Relaxed structures: Ge2BiSbTe5

Films of Ge2BiSbTe5 with (010) faces were cut to different thicknesses. Each has the bulk's composition, and bare surfaces. Indices refer to the conventional cell of the ordered crystal (Cm). The in-plane lattice was held at the bulk's, and all atoms relaxed.

Ge2BiSbTe5 (Cm), relaxed in PBE (GPAW):
{"group": "Cm", "cell": {"a": 13.745, "b": 6.156, "c": 9.697, "beta": 133.89}, "sites": [["Bi", "2a", 0.3098, 0, 0.2054], ["Ge", "2a", 0.0765, 0, 0.3574], ["Ge", "2a", 0.4858, 0, 0.9809], ["Sb", "2a", 0.1784, 0.5, 0.7855], ["Te", "2a", 0.0046, 0, 0.0127], ["Te", "2a", 0.109, 0.5, 0.41], ["Te", "2a", 0.2165, 0, 0.8102], ["Te", "2a", 0.311, 0.5, 0.2126], ["Te", "2a", 0.4085, 0, 0.6253]]}

The (010) surface of Ge2BiSbTe5 (Cm), 6.2 Å film, relaxed in PBE (GPAW):
18
Lattice="9.9055 -0.0004 0 -0.1619 9.6955 0 0 0 16.0778" pbc="T T F"
Te 0.782 6.931 6.231
Te 6.648 8.737 6.414
Te 4.816 4.874 6.513
Te 2.879 0.944 6.646
Te 8.777 2.856 6.57
Sb 8.038 5.859 6.632
Bi 1.831 3.958 6.794
Ge 3.985 7.582 6.788
Ge 0.017 9.645 6.865
Ge 5.051 4.797 9.213
Ge 9.019 2.734 9.29
Bi 6.703 8.805 9.284
Sb 3.166 1.012 9.446
Te 7.751 5.791 9.432
Te 3.743 7.703 9.508
Te 9.85 0.026 9.565
Te 1.776 3.89 9.664
Te 5.816 2.083 9.847

The (010) surface of Ge2BiSbTe5 (Cm), 9.2 Å film, relaxed in PBE (GPAW):
27
Lattice="9.9055 -0.0004 0 -0.1619 9.6955 0 0 0 19.1557" pbc="T T F"
Te 0.747 6.98 6.357
Te 2.761 0.88 6.544
Bi 1.891 3.728 6.548
Te 6.656 8.683 6.496
Sb 8.035 5.882 6.583
Te 8.773 3.024 6.749
Te 4.767 4.929 6.711
Ge 4.143 7.587 6.752
Ge -0.01 9.583 6.751
Te 9.833 0.115 9.578
Sb 3.201 1.037 9.578
Te 5.861 2.06 9.578
Ge 9.149 2.89 9.578
Te 1.839 4.062 9.578
Ge 4.954 4.661 9.578
Te 7.654 5.736 9.578
Te 3.669 7.787 9.578
Bi 6.735 8.712 9.578
Te 8.773 3.024 12.407
Te 4.767 4.929 12.444
Ge 4.143 7.587 12.404
Ge -0.01 9.583 12.405
Te 2.761 0.88 12.612
Bi 1.891 3.728 12.608
Sb 8.035 5.882 12.573
Te 6.656 8.683 12.66
Te 0.747 6.98 12.799

The (010) surface of Ge2BiSbTe5 (Cm), 12.3 Å film, relaxed in PBE (GPAW):
36
Lattice="9.9055 -0.0004 0 -0.1619 9.6955 0 0 0 22.2335" pbc="T T F"
Te 0.734 6.92 6.111
Te 6.664 8.667 6.298
Te 4.792 4.88 6.436
Te 2.861 0.946 6.524
Te 8.806 2.799 6.513
Sb 8.004 5.891 6.526
Bi 1.782 3.994 6.65
Ge 4.019 7.575 6.717
Ge 0.185 0.054 6.828
Ge 5.044 4.801 9.164
Bi 6.717 8.816 9.234
Ge 9.044 2.734 9.29
Sb 3.176 1.013 9.355
Te 7.73 5.773 9.362
Te 3.769 7.696 9.472
Te 9.872 0.034 9.558
Te 1.786 3.872 9.562
Te 5.826 2.066 9.73
Te 0.792 6.914 12.504
Te 4.838 4.882 12.675
Te 6.658 8.719 12.672
Te 8.802 2.848 12.761
Te 2.859 0.925 12.872
Sb 8.048 5.86 12.879
Ge 4.01 7.582 12.944
Bi 1.845 3.968 12.999
Ge 0.011 9.649 13.069
Ge 5.057 4.902 15.406
Ge 9.053 2.727 15.517
Bi 6.654 8.841 15.584
Sb 3.132 1.044 15.707
Te 7.733 5.793 15.71
Te 3.772 7.647 15.72
Te 9.826 0.032 15.797
Te 1.792 3.82 15.935
Te 5.768 2.072 16.122
